Crystal record: VPbO4 (Cmmm)

This crystal was derived from VSnO4 (Cmmm) by replacing Sn by Pb.

Structure relaxed by PBEsol in the program VASP. Also run on that structure: LAK (VASP). Relaxed separately: the machine-learned potential PET-OMat-S.

Computing times, on virtual CPUs of a shared server
Method | k-points | Work | Runs | Total CPU time
PBEsol (VASP) | 9×9×13 | 4 cells of 6 atoms, relaxed | 37 | 3.5 h
LAK (VASP) | 9×9×13 | 4 cells of 6 atoms, fixed geometry | 16 | 97 min
This crystal was computed as one of a series. A total includes any relaxation, mostly from another method's geometry, and further runs for band edges, spin states, other properties or references, whose cells and meshes can differ.

The density of states is a broadened average over interpolated bands, and can be 20% or more from the value at the Fermi level itself. PBEsol often misses the gap of magnetic compounds like this one. Bulk VPbO4 was computed with parallel spins. At its relaxed geometry under PBEsol, the lower of two antiparallel starts ends about 15 meV per magnetic atom lower, so the moment, gap and stability given are not the ground state's.

Orthorhombic, Cmmm (No. 65), with a = 6.727 Å, b = 6.757 Å, c = 3.166 Å
O 4g (0.224, 0, 0), 4j (0, 0.327, 1/2)
V 2b (0, 1/2, 0)
Pb 2d (0, 0, 1/2)

Property | Method and value
Formation energy (eV/atom) | PBEsol gives −1.628
Spin moment per atom (μB) | PBEsol gives 0.13, LAK gives 0.16
Volume per atom (Å³) | PBEsol gives 11.99, PET-OMat-S gives 12.38
Bulk modulus (GPa) | PET-OMat-S gives 167
Density of states at E_F (states/eV per atom) | PBEsol gives 0.26, LAK gives 0.05

It has no band gap in PBEsol, and the states at the Fermi level are mainly V d.

At 0 K, PET-OMat-S finds no imaginary vibration in a supercell of 48 atoms.